Cubic LuLaCrGa6 from first principles

This crystal was modelled from SmLaCrGa6 (F-43m; itself made from Sm2MnGa6 by substitution) by replacing Sm by Lu.

How was it computed?
We optimised the atoms and lattice with plane-wave PBE in VASP, keeping the symmetry. We then ran r2SCAN (VASP) on the result. For comparison we relaxed it with the machine-learned potential PET-OMat-S.

Computing times, on virtual CPUs of a shared server
Method | k-points | One run
PBE (VASP) | 6×6×6 | 2.8 min on 4 CPUs
r2SCAN (VASP) | 6×6×6 | 4.6 min on 6 CPUs
PET-OMat-S | n/a | under 1 s on 1 CPU
One run is the wall time to compute the 9-atom cell from scratch, at fixed geometry with those k-points, plus any analysis of its bands, orbitals and charges, which differs between methods.

The density of states is a broadened average over interpolated bands, and can be 20% or more from the value at the Fermi level itself. The spins were started parallel, and another order may lie lower.

Where are the atoms?
The crystal is cubic (F-43m). Its primitive cell in fractional coordinates:
a, b, c = 6.282, 6.282, 6.282 Å; α, β, γ = 60°, 60°, 60°
Cr 0.5 0.5 0.5
Ga 0.2176 0.7824 0.2176
Ga 0.2176 0.2176 0.7824
Ga 0.7824 0.2176 0.2176
Ga 0.7824 0.2176 0.7824
Ga 0.7824 0.7824 0.2176
Ga 0.2176 0.7824 0.7824
La 0.75 0.75 0.75
Lu 0.25 0.25 0.25

What does the calculation predict?
Formation energy (eV/atom): PBE gives −0.432, PET-OMat-S gives −0.424
Spin moment per atom (μB): PBE gives 0.20, r2SCAN gives 0.26
Volume per atom (Å³): PBE gives 19.48, PET-OMat-S gives 19.28
Bulk modulus (GPa): PET-OMat-S gives 78
Density of states at E_F (states/eV per atom): PBE gives 0.44, r2SCAN gives 0.36

It has no band gap in PBE, and the states at the Fermi level are mainly Cr d and Ga p.

What is known of its stability?
At 0 K, PET-OMat-S finds no imaginary vibration in a supercell of 72 atoms.